Computed properties of Hf6RuS (P-1)

This crystal was derived from Zr6RuO (P-1) by replacing O by S, then replacing Zr by Hf.

The geometry is from r2SCAN (our DFT code, 500 eV cutoff) under symmetry constraints. Single-point runs followed with the hybrid HSE06 (our DFT code). Values from PBEsol (Quantum ESPRESSO) and the machine-learned potential PET-OMat-S follow a separate relaxation.

Computing times, on virtual CPUs of a shared AMD EPYC server
Method | k-points | One run
r2SCAN (our DFT code) | 8×7×8 | 2.3 min on 6 CPUs
r2SCAN (GPAW) | 8×7×8 | not given
PBEsol (Quantum ESPRESSO) | 8×7×8 | not given
HSE06 (our DFT code) | 7×6×7 | 3 min on 12 CPUs
PET-OMat-S | n/a | under 1 s on 1 CPU
One run is the wall time to compute the 8-atom cell from scratch, at fixed geometry with those k-points, plus any analysis of its bands, orbitals and charges, which differs between methods.

The formation energy's elemental references include the S8 molecule. HSE06 tends to make a metal's bands too wide and its moments too large, so a GGA is often nearer to measurement. The density of states is a broadened average over interpolated bands, and can be 20% or more from the value at the Fermi level itself.

data_Hf6RuS
_symmetry_space_group_name_H-M 'P-1'
_symmetry_Int_Tables_number 2
_cell_length_a 5.161
_cell_length_b 5.858
_cell_length_c 5.885
_cell_angle_alpha 82.53
_cell_angle_beta 66.68
_cell_angle_gamma 89.51
loop_
_atom_site_label
_atom_site_fract_x
_atom_site_fract_y
_atom_site_fract_z
S1 0.5 0.5 0.5
Hf1 0.068 0.6417 0.7761
Hf2 0.2484 0.1451 0.4926
Hf3 0.4154 0.7217 0.1362
Ru1 0 0 0

Property | Method and value
Formation energy (eV/atom) | r2SCAN gives −0.463, PBEsol gives −0.441, PET-OMat-S gives −0.411
Volume per atom (Å³) | r2SCAN gives 20.23, PBEsol gives 19.67, PET-OMat-S gives 20.45
Bulk modulus (GPa) | PET-OMat-S gives 123
Density of states within 0.4 eV of E_F (states/eV per atom) | r2SCAN gives 0.57, HSE06 gives 0.43, PBEsol gives 0.66

It has no band gap in r2SCAN, and the states at the Fermi level are mainly Hf d. It has none in HSE06 either.

At 0 K, PET-OMat-S finds it unstable, with imaginary vibration in a supercell of 64 atoms (down to 34i cm⁻¹).